Relaxed structures: RuIr

Biaxial strain was applied to RuIr in the (10-10) plane. Positive strain is tensile. The atoms and the rest of the lattice relaxed, so that the only stress is the imposed one.

RuIr (P-6m2), -1% biaxial strain in the (10-10) plane, relaxed in PBEsol (Quantum ESPRESSO):
{"group": "Amm2", "cell": {"a": 4.264, "b": 2.681, "c": 4.721}, "sites": [["Ir", "2b", 0.5, 0, 0.3329], ["Ru", "2a", 0, 0, 0.0004]]}

RuIr (P-6m2), -0.5% biaxial strain in the (10-10) plane, relaxed in PBEsol (Quantum ESPRESSO):
{"group": "Amm2", "cell": {"a": 4.285, "b": 2.694, "c": 4.705}, "sites": [["Ir", "2b", 0.5, 0, 0.3331], ["Ru", "2a", 0, 0, 0.0002]]}

RuIr (P-6m2), +0.5% biaxial strain in the (10-10) plane, relaxed in PBEsol (Quantum ESPRESSO):
{"group": "Amm2", "cell": {"a": 4.328, "b": 2.722, "c": 4.676}, "sites": [["Ir", "2b", 0.5, 0, 0.3335], ["Ru", "2a", 0, 0, 0.9998]]}

RuIr (P-6m2), +1% biaxial strain in the (10-10) plane, relaxed in PBEsol (Quantum ESPRESSO):
{"group": "Amm2", "cell": {"a": 4.35, "b": 2.735, "c": 4.662}, "sites": [["Ir", "2b", 0.5, 0, 0.6663], ["Ru", "2a", 0, 0, 0.0003]]}

RuIr (P-6m2), +1% biaxial strain in the (10-10) plane, other dimensions held, relaxed in PBEsol (Quantum ESPRESSO):
{"group": "Amm2", "cell": {"a": 4.35, "b": 2.735, "c": 4.69}, "sites": [["Ir", "2b", 0.5, 0, 0.6665], ["Ru", "2a", 0, 0, 0.0002]]}
